Relaxed structures: Ba5Te3SSe

Shear strain was applied to Ba5Te3SSe between [001] and [010]. The strain is the decrease of the right angle between them, in hundredths of a radian. Indices refer to the conventional cell of the ordered crystal (Cm). Only the atoms relaxed in the strained cells.

Ba5Te3SSe (Cm), relaxed in r2SCAN+D3(BJ)-ATM:
{"group": "Cm", "cell": {"a": 16.036, "b": 4.803, "c": 11.819, "beta": 119.47}, "sites": [["Ba", "2a", 0.09, 0.5, 0.3931], ["Ba", "2a", 0.2017, 0, 0.8047], ["Ba", "2a", 0.3115, 0.5, 0.1996], ["Ba", "2a", 0.4066, 0, 0.5945], ["Ba", "2a", 0.4902, 0.5, 0.0081], ["S", "2a", 0.3988, 0, 0.1017], ["Se", "2a", 0.0024, 0, 0.4988], ["Te", "2a", 0.0987, 0.5, 0.9063], ["Te", "2a", 0.2011, 0, 0.2979], ["Te", "2a", 0.2989, 0.5, 0.6953]]}

Ba5Te3SSe (Cm), +1.8% shear strain between [001] and [010], relaxed in HSE06:
10
Lattice="-0.0433 -4.8129 0 -3.9358 2.3708 -7.0006 7.9135 2.4775 -7.0049" pbc="T T T"
Te 1.921 0.022 -11.19
Ba 4.002 2.442 -9.829
Te 5.994 0.046 -8.387
Ba -0.01 -0.004 -8.264
Se 1.952 2.424 -7.031
Ba -3.805 -2.451 -6.868
Ba 3.827 0.04 -5.691
S -1.949 -0.017 -5.59
Ba -0.125 -2.397 -4.359
Te 1.94 0.02 -2.815

Ba5Te3SSe (Cm), +1.8% shear strain between [001] and [010], relaxed in PBEsol:
10
Lattice="-0.0427 -4.746 0 -3.8829 2.3379 -6.903 7.7997 2.443 -6.903" pbc="T T T"
Te 1.878 0.021 -11.028
Ba 3.945 2.408 -9.688
Te 5.921 0.047 -8.264
Ba -0.018 -0.003 -8.145
Se 1.928 2.39 -6.942
Ba -3.753 -2.416 -6.763
Ba 3.77 0.038 -5.616
S -1.928 -0.017 -5.503
Ba -0.122 -2.365 -4.302
Te 1.908 0.02 -2.777

Ba5Te3SSe (Cm), +1.8% shear strain between [001] and [010], relaxed in r2SCAN:
10
Lattice="-0.0434 -4.8269 0 -3.9447 2.3777 -7.0148 7.9336 2.4847 -7.0203" pbc="T T T"
Te 1.925 0.022 -11.213
Ba 4.012 2.449 -9.849
Te 6.011 0.047 -8.406
Ba -0.008 -0.004 -8.281
Se 1.959 2.431 -7.047
Ba -3.815 -2.458 -6.881
Ba 3.837 0.039 -5.705
S -1.955 -0.018 -5.6
Ba -0.123 -2.405 -4.369
Te 1.945 0.02 -2.822

Ba5Te3SSe (Cm), +3.6% shear strain between [001] and [010], relaxed in HSE06:
10
Lattice="-0.0866 -4.8129 0 -3.9141 2.3352 -7.0006 7.9352 2.5484 -7.0049" pbc="T T T"
Te 1.921 0.044 -11.19
Ba 4.024 2.477 -9.829
Te 5.994 0.093 -8.388
Ba -0.011 -0.008 -8.265
Se 1.974 2.441 -7.031
Ba -3.828 -2.497 -6.868
Ba 3.828 0.079 -5.691
S -1.949 -0.035 -5.59
Ba -0.145 -2.388 -4.358
Te 1.94 0.041 -2.815

Ba5Te3SSe (Cm), +3.6% shear strain between [001] and [010], relaxed in PBEsol:
10
Lattice="-0.0854 -4.746 0 -3.8615 2.3027 -6.903 7.821 2.513 -6.903" pbc="T T T"
Te 1.878 0.042 -11.027
Ba 3.966 2.442 -9.688
Te 5.921 0.093 -8.265
Ba -0.019 -0.007 -8.145
Se 1.95 2.407 -6.943
Ba -3.775 -2.458 -6.763
Ba 3.771 0.076 -5.616
S -1.928 -0.035 -5.503
Ba -0.142 -2.358 -4.302
Te 1.908 0.04 -2.777

Ba5Te3SSe (Cm), +3.6% shear strain between [001] and [010], relaxed in r2SCAN:
10
Lattice="-0.0869 -4.8269 0 -3.923 2.342 -7.0148 7.9553 2.5559 -7.0203" pbc="T T T"
Te 1.925 0.043 -11.213
Ba 4.034 2.484 -9.849
Te 6.01 0.094 -8.406
Ba -0.009 -0.008 -8.281
Se 1.981 2.448 -7.048
Ba -3.838 -2.502 -6.881
Ba 3.837 0.078 -5.705
S -1.955 -0.035 -5.599
Ba -0.143 -2.397 -4.368
Te 1.946 0.04 -2.821

Ba5Te3SSe (Cm), +5.4% shear strain between [001] and [010], relaxed in HSE06:
10
Lattice="-0.13 -4.8129 0 -3.8925 2.2996 -7.0006 7.9569 2.6194 -7.0049" pbc="T T T"
Te 1.922 0.066 -11.189
Ba 4.046 2.512 -9.828
Te 5.993 0.139 -8.388
Ba -0.012 -0.012 -8.265
Se 1.996 2.458 -7.031
Ba -3.852 -2.542 -6.868
Ba 3.829 0.118 -5.691
S -1.949 -0.052 -5.59
Ba -0.164 -2.378 -4.358
Te 1.94 0.061 -2.815

Ba5Te3SSe (Cm), +5.4% shear strain between [001] and [010], relaxed in PBEsol:
10
Lattice="-0.1281 -4.746 0 -3.8402 2.2676 -6.903 7.8424 2.583 -6.903" pbc="T T T"
Te 1.878 0.063 -11.026
Ba 3.988 2.477 -9.688
Te 5.92 0.14 -8.265
Ba -0.02 -0.01 -8.146
Se 1.971 2.424 -6.943
Ba -3.798 -2.501 -6.763
Ba 3.772 0.114 -5.616
S -1.929 -0.052 -5.503
Ba -0.161 -2.35 -4.302
Te 1.909 0.059 -2.777

Ba5Te3SSe (Cm), +5.4% shear strain between [001] and [010], relaxed in r2SCAN:
10
Lattice="-0.1303 -4.8269 0.0001 -3.9013 2.3062 -7.0148 7.977 2.6271 -7.0203" pbc="T T T"
Te 1.925 0.065 -11.212
Ba 4.056 2.519 -9.849
Te 6.01 0.141 -8.407
Ba -0.011 -0.011 -8.281
Se 2.003 2.466 -7.048
Ba -3.861 -2.546 -6.882
Ba 3.838 0.118 -5.705
S -1.955 -0.053 -5.599
Ba -0.162 -2.388 -4.368
Te 1.946 0.061 -2.821
